Relaxed structures: CdMgTe2

Biaxial strain was applied to CdMgTe2 in the (0001) plane. Positive strain is tensile. The atoms and the rest of the lattice relaxed, so that the only stress is the imposed one.

CdMgTe2 (P3m1), relaxed in PBE+D3(BJ) (GPAW):
{"group": "P3m1", "cell": {"a": 4.561, "c": 7.452}, "sites": [["Cd", "1c", "2/3", "1/3", 0.0024], ["Mg", "1a", 0, 0, 0.4972], ["Te", "1a", 0, 0, 0.8704], ["Te", "1c", "2/3", "1/3", 0.3801]]}

CdMgTe2 (P3m1), -1.6% biaxial strain in the (0001) plane, relaxed in PBEsol (VASP):
{"group": "P3m1", "cell": {"a": 4.502, "c": 7.565}, "sites": [["Cd", "1c", "2/3", "1/3", 0.0047], ["Mg", "1a", 0, 0, 0.5004], ["Te", "1a", 0, 0, 0.8694], ["Te", "1c", "2/3", "1/3", 0.3754]]}

CdMgTe2 (P3m1), -1.6% biaxial strain in the (0001) plane, relaxed in PBE+D3(BJ) (GPAW):
{"group": "P3m1", "cell": {"a": 4.489, "c": 7.554}, "sites": [["Cd", "1c", "2/3", "1/3", 0.0056], ["Mg", "1a", 0, 0, 0.5004], ["Te", "1a", 0, 0, 0.8674], ["Te", "1c", "2/3", "1/3", 0.3766]]}

CdMgTe2 (P3m1), -0.8% biaxial strain in the (0001) plane, relaxed in PBEsol (VASP):
{"group": "P3m1", "cell": {"a": 4.539, "c": 7.513}, "sites": [["Cd", "1c", "2/3", "1/3", 0.0031], ["Mg", "1a", 0, 0, 0.4989], ["Te", "1a", 0, 0, 0.8709], ["Te", "1c", "2/3", "1/3", 0.3771]]}

CdMgTe2 (P3m1), -0.8% biaxial strain in the (0001) plane, relaxed in PBE+D3(BJ) (GPAW):
{"group": "P3m1", "cell": {"a": 4.525, "c": 7.503}, "sites": [["Cd", "1c", "2/3", "1/3", 0.004], ["Mg", "1a", 0, 0, 0.4988], ["Te", "1a", 0, 0, 0.8689], ["Te", "1c", "2/3", "1/3", 0.3783]]}

CdMgTe2 (P3m1), +0.8% biaxial strain in the (0001) plane, relaxed in PBEsol (VASP):
{"group": "P3m1", "cell": {"a": 4.612, "c": 7.413}, "sites": [["Cd", "1c", "2/3", "1/3", 0.0001], ["Mg", "1a", 0, 0, 0.4959], ["Te", "1a", 0, 0, 0.8736], ["Te", "1c", "2/3", "1/3", 0.3804]]}

CdMgTe2 (P3m1), +0.8% biaxial strain in the (0001) plane, relaxed in PBE+D3(BJ) (GPAW):
{"group": "P3m1", "cell": {"a": 4.598, "c": 7.401}, "sites": [["Cd", "1c", "2/3", "1/3", 0.0008], ["Mg", "1a", 0, 0, 0.4956], ["Te", "1a", 0, 0, 0.8718], ["Te", "1c", "2/3", "1/3", 0.3818]]}

CdMgTe2 (P3m1), +1.6% biaxial strain in the (0001) plane, relaxed in PBEsol (VASP):
{"group": "P3m1", "cell": {"a": 4.649, "c": 7.362}, "sites": [["Cd", "1c", "2/3", "1/3", 0.9987], ["Mg", "1a", 0, 0, 0.4943], ["Te", "1a", 0, 0, 0.875], ["Te", "1c", "2/3", "1/3", 0.382]]}

CdMgTe2 (P3m1), +1.6% biaxial strain in the (0001) plane, relaxed in PBE+D3(BJ) (GPAW):
{"group": "P3m1", "cell": {"a": 4.634, "c": 7.35}, "sites": [["Cd", "1c", "2/3", "1/3", 0.9992], ["Mg", "1a", 0, 0, 0.494], ["Te", "1a", 0, 0, 0.8733], ["Te", "1c", "2/3", "1/3", 0.3835]]}

CdMgTe2 (P3m1), +1.6% biaxial strain in the (0001) plane, other dimensions held, relaxed in PBEsol (VASP):
{"group": "P3m1", "cell": {"a": 4.649, "c": 7.463}, "sites": [["Cd", "1c", "2/3", "1/3", 0.9999], ["Mg", "1a", 0, 0, 0.496], ["Te", "1a", 0, 0, 0.874], ["Te", "1c", "2/3", "1/3", 0.3801]]}

CdMgTe2 (P3m1), +1.6% biaxial strain in the (0001) plane, other dimensions held, relaxed in PBE+D3(BJ) (GPAW):
{"group": "P3m1", "cell": {"a": 4.634, "c": 7.451}, "sites": [["Cd", "1c", "2/3", "1/3", 0.0005], ["Mg", "1a", 0, 0, 0.4957], ["Te", "1a", 0, 0, 0.8722], ["Te", "1c", "2/3", "1/3", 0.3816]]}
